Relaxed structures: Pt2PdNiSi4

Biaxial strain was applied to Pt2PdNiSi4 in the (100) plane. Positive strain is tensile. Indices refer to the conventional cell of the ordered crystal (Pm). The atoms and the rest of the lattice relaxed, so that the only stress is the imposed one.

Pt2PdNiSi4 (Pm), relaxed in PBEsol:
{"group": "Pm", "cell": {"a": 5.438, "b": 3.524, "c": 5.871, "beta": 90.25}, "sites": [["Ni", "1b", 0.4956, 0.5, 0.6941], ["Pd", "1a", 0.0008, 0, 0.1905], ["Pt", "1a", 0.5034, 0, 0.3171], ["Pt", "1b", 0.9952, 0.5, 0.8057], ["Si", "1a", 0.1908, 0, 0.593], ["Si", "1a", 0.6672, 0, 0.9052], ["Si", "1b", 0.335, 0.5, 0.07], ["Si", "1b", 0.8121, 0.5, 0.4245]]}

Pt2PdNiSi4 (Pm), -2% biaxial strain in the (100) plane, relaxed in PBEsol:
{"group": "Pm", "cell": {"a": 5.559, "b": 3.453, "c": 5.754, "beta": 90.25}, "sites": [["Ni", "1b", 0.4953, 0.5, 0.6921], ["Pd", "1a", 0.002, 0, 0.1924], ["Pt", "1a", 0.5046, 0, 0.3185], ["Pt", "1b", 0.9939, 0.5, 0.8074], ["Si", "1a", 0.1905, 0, 0.5913], ["Si", "1a", 0.6671, 0, 0.9057], ["Si", "1b", 0.3348, 0.5, 0.0673], ["Si", "1b", 0.8118, 0.5, 0.4253]]}

Pt2PdNiSi4 (Pm), -1% biaxial strain in the (100) plane, relaxed in PBEsol:
{"group": "Pm", "cell": {"a": 5.493, "b": 3.489, "c": 5.812, "beta": 90.25}, "sites": [["Ni", "1b", 0.4954, 0.5, 0.693], ["Pd", "1a", 0.0014, 0, 0.1913], ["Pt", "1a", 0.5041, 0, 0.3179], ["Pt", "1b", 0.9946, 0.5, 0.8067], ["Si", "1a", 0.1902, 0, 0.592], ["Si", "1a", 0.6669, 0, 0.9054], ["Si", "1b", 0.3352, 0.5, 0.0687], ["Si", "1b", 0.8122, 0.5, 0.4249]]}

Pt2PdNiSi4 (Pm), +1% biaxial strain in the (100) plane, relaxed in PBEsol:
{"group": "Pm", "cell": {"a": 5.392, "b": 3.559, "c": 5.93, "beta": 90.25}, "sites": [["Ni", "1b", 0.496, 0.5, 0.6954], ["Pd", "1a", 0.0002, 0, 0.1899], ["Pt", "1a", 0.5027, 0, 0.3162], ["Pt", "1b", 0.9956, 0.5, 0.8044], ["Si", "1a", 0.192, 0, 0.5942], ["Si", "1a", 0.6679, 0, 0.9048], ["Si", "1b", 0.3342, 0.5, 0.0711], ["Si", "1b", 0.8114, 0.5, 0.424]]}

Pt2PdNiSi4 (Pm), +2% biaxial strain in the (100) plane, relaxed in PBEsol:
{"group": "Pm", "cell": {"a": 5.347, "b": 3.594, "c": 5.988, "beta": 90.25}, "sites": [["Ni", "1b", 0.4962, 0.5, 0.697], ["Pd", "1a", 0.9998, 0, 0.1892], ["Pt", "1a", 0.502, 0, 0.3152], ["Pt", "1b", 0.9959, 0.5, 0.8028], ["Si", "1a", 0.1939, 0, 0.5956], ["Si", "1a", 0.6685, 0, 0.9045], ["Si", "1b", 0.3331, 0.5, 0.0724], ["Si", "1b", 0.8105, 0.5, 0.4234]]}

Pt2PdNiSi4 (Pm), +2% biaxial strain in the (100) plane, other dimensions held, relaxed in PBEsol:
{"group": "Pm", "cell": {"a": 5.439, "b": 3.594, "c": 5.988, "beta": 90.25}, "sites": [["Ni", "1b", 0.4979, 0.5, 0.6976], ["Pd", "1a", 0.9982, 0, 0.1904], ["Pt", "1a", 0.5008, 0, 0.315], ["Pt", "1b", 0.9979, 0.5, 0.8022], ["Si", "1a", 0.1936, 0, 0.5941], ["Si", "1a", 0.6705, 0, 0.9052], ["Si", "1b", 0.3326, 0.5, 0.0716], ["Si", "1b", 0.8086, 0.5, 0.4239]]}
